Relaxed structures: FeCoPdNi

In FeCoPdNi, every Ni atom was replaced by Mn, Cu, Ir or Au. Each began in the structure of FeCoPdNi, and the atoms and the lattice relaxed within its symmetry.

FeCoPdAu (Pmmm), held on the lattice of FeCoPdNi, spin-polarized, relaxed in PBEsol (GPAW):
{"group": "Pmmm", "cell": {"a": 3.57, "b": 3.59, "c": 3.698}, "sites": [["Au", "1d", 0.5, 0, 0.5], ["Co", "1f", 0.5, 0.5, 0], ["Fe", "1a", 0, 0, 0], ["Pd", "1g", 0, 0.5, 0.5]]}
